Relaxed structures: TaCoSi

The Si and Ta atoms of TaCoSi were arranged in different patterns on the sites that they share. All patterns used one cell of 12 atoms with 8 of these sites, and the atoms and the lattice relaxed.

TaCoSi (F-43m), relaxed in r2SCAN+rVV10 (VASP):
{"group": "F-43m", "cell": {"a": 5.584}, "sites": [["Co", "4d", 0.25, 0.25, 0.75], ["Si", "4b", 0, 0, 0.5], ["Ta", "4a", 0, 0, 0]]}

TaCoSi (P-42m), relaxed in PBEsol (VASP):
{"group": "P-42m", "cell": {"a": 5.666, "c": 5.544}, "sites": [["Co", "4n", 0.2496, 0.2496, 0.7526], ["Si", "1a", 0, 0, 0], ["Si", "1b", 0.5, 0.5, 0.5], ["Si", "2e", 0, 0.5, 0], ["Ta", "1c", 0, 0, 0.5], ["Ta", "1d", 0.5, 0.5, 0], ["Ta", "2f", 0, 0.5, 0.5]]}

TaCoSi (P-42m), relaxed in r2SCAN+rVV10 (VASP):
{"group": "P-42m", "cell": {"a": 5.682, "c": 5.55}, "sites": [["Co", "4n", 0.2491, 0.2491, 0.7521], ["Si", "1a", 0, 0, 0], ["Si", "1b", 0.5, 0.5, 0.5], ["Si", "2e", 0, 0.5, 0], ["Ta", "1c", 0, 0, 0.5], ["Ta", "1d", 0.5, 0.5, 0], ["Ta", "2f", 0, 0.5, 0.5]]}

TaCoSi (P42/mmc), relaxed in r2SCAN (VASP):
{"group": "P4_2/mmc", "cell": {"a": 3.935, "c": 5.839}, "sites": [["Co", "2d", 0, 0.5, 0.5], ["Si", "2e", 0, 0, 0.25], ["Ta", "2f", 0.5, 0.5, 0.25]]}

TaCoSi (P42/mmc), relaxed in PBEsol (VASP):
{"group": "P4_2/mmc", "cell": {"a": 3.921, "c": 5.81}, "sites": [["Co", "2d", 0, 0.5, 0.5], ["Si", "2e", 0, 0, 0.25], ["Ta", "2f", 0.5, 0.5, 0.25]]}

TaCoSi (P4/nmm), relaxed in r2SCAN (VASP):
{"group": "P4/nmm", "origin": 2, "cell": {"a": 4.072, "c": 5.531}, "sites": [["Co", "2c", 0.25, 0.25, 0.7438], ["Si", "2b", 0.25, 0.75, 0.5], ["Ta", "2a", 0.25, 0.75, 0]]}

TaCoSi (P4/nmm), relaxed in PBEsol (VASP):
{"group": "P4/nmm", "origin": 2, "cell": {"a": 4.039, "c": 5.532}, "sites": [["Co", "2c", 0.25, 0.25, 0.7406], ["Si", "2b", 0.25, 0.75, 0.5], ["Ta", "2a", 0.25, 0.75, 0]]}
